Ni3AlS4 (I-42m)

Ni3AlS4 was derived from Cu3AlS4 (I-42m) by replacing Cu by Ni.

VASP relaxed the cell in r2SCAN, with PBE PAW potentials (Al, S, Ni), a 500 eV cutoff, Gaussian smearing of 0.1 eV. A copy was also relaxed with PBEsol (VASP) and the machine-learned potential MACE-MPA-0.

Computing times, on virtual CPUs of a shared Intel Xeon server
Method | k-points | One run
r2SCAN (VASP) | 10×10×10 | not given
PBEsol (VASP) | 10×10×10 | not given
MACE-MPA-0 | n/a | under 1 s on 1 CPU
PBEsol+DMFT (w2dynamics) | 8×8×8 | 11 min on 8 CPUs
One run is the wall time to compute the 8-atom cell from scratch, at fixed geometry with those k-points, plus any analysis of its bands, orbitals and charges, which differs between methods. DMFT's k-points and times are for primitive cells, which can have fewer atoms, and one run covers its bands and all the iterations of its loop.

The properties listed below are for a state with no moment on Ni. The formation energy's elemental references include the S8 molecule. The density of states is a broadened average over interpolated bands, and can be 20% or more from the value at the Fermi level itself.

data_Ni3AlS4
_symmetry_space_group_name_H-M 'I-42m'
_symmetry_Int_Tables_number 121
_cell_length_a 5.081
_cell_length_b 5.081
_cell_length_c 10.243
_cell_angle_alpha 90
_cell_angle_beta 90
_cell_angle_gamma 90
loop_
_atom_site_label
_atom_site_fract_x
_atom_site_fract_y
_atom_site_fract_z
Al1 0 0 0.5
S1 0.2421 0.2421 0.1291
Ni1 0 0 0
Ni2 0 0.5 0.25

Method | Formation energy (eV/atom) | Volume per atom (Å³) | Bulk modulus (GPa) | Density of states at E_F (states/eV per atom)
r2SCAN | −0.636 | 16.53 | n/a | 0.85
PBEsol | −0.569 | 16.25 | n/a | 0.83
MACE-MPA-0 | −0.532 | 17.01 | 86 | n/a

It has no band gap in r2SCAN, and the states at the Fermi level are mainly Ni d. Dynamical mean-field theory (PBEsol+DMFT in w2dynamics; U = 8.5 eV and J = 0.93 eV on Ni d; a static U of 3 eV on S p) describes the paramagnet at 600 K. Such results depend on U and J, and some true Mott insulators stay metals. The paramagnet is a Fermi liquid. It has a mass enhancement of 1.7 and no large unscreened d moment.

At 0 K, MACE-MPA-0 finds no imaginary vibration in a supercell of 64 atoms.